Relaxed structures: BaSrIrO4

The Sr and Ba atoms of BaSrIrO4 were arranged in different patterns on the sites that they share. All patterns used one cell of 14 atoms with 4 of these sites, and the atoms and the lattice relaxed.

BaSrIrO4 (Cmmm), unstable to distortion according to a learned potential, relaxed in PBEsol (Quantum ESPRESSO):
{"group": "Cmmm", "cell": {"a": 5.592, "b": 12.881, "c": 5.585}, "sites": [["Ba", "4i", 0, 0.3536, 0], ["Ir", "2a", 0, 0, 0], ["Ir", "2c", 0, 0.5, 0.5], ["O", "4i", 0, 0.1575, 0], ["O", "4j", 0, 0.3395, 0.5], ["O", "8o", 0.2329, 0, 0.2671], ["Sr", "4j", 0, 0.1429, 0.5]]}

BaSrIrO4 (I4mm), spin-polarized, relaxed in r2SCAN (VASP):
{"group": "I4mm", "cell": {"a": 3.975, "c": 13.039}, "sites": [["Ba", "2a", 0, 0, 0.6494], ["Ir", "2a", 0, 0, 0.0021], ["O", "2a", 0, 0, 0.1629], ["O", "2a", 0, 0, 0.8441], ["O", "4b", 0, 0.5, 0.4919], ["Sr", "2a", 0, 0, 0.3578]]}

BaSrIrO4 (I4mm), spin-polarized, relaxed in PBEsol (Quantum ESPRESSO) (doubtful):
{"group": "I4mm", "cell": {"a": 3.942, "c": 12.923}, "sites": [["Ba", "2a", 0, 0, 0.6496], ["Ir", "2a", 0, 0, 0.0027], ["O", "2a", 0, 0, 0.1633], ["O", "2a", 0, 0, 0.8447], ["O", "4b", 0, 0.5, 0.4908], ["Sr", "2a", 0, 0, 0.3581]]}
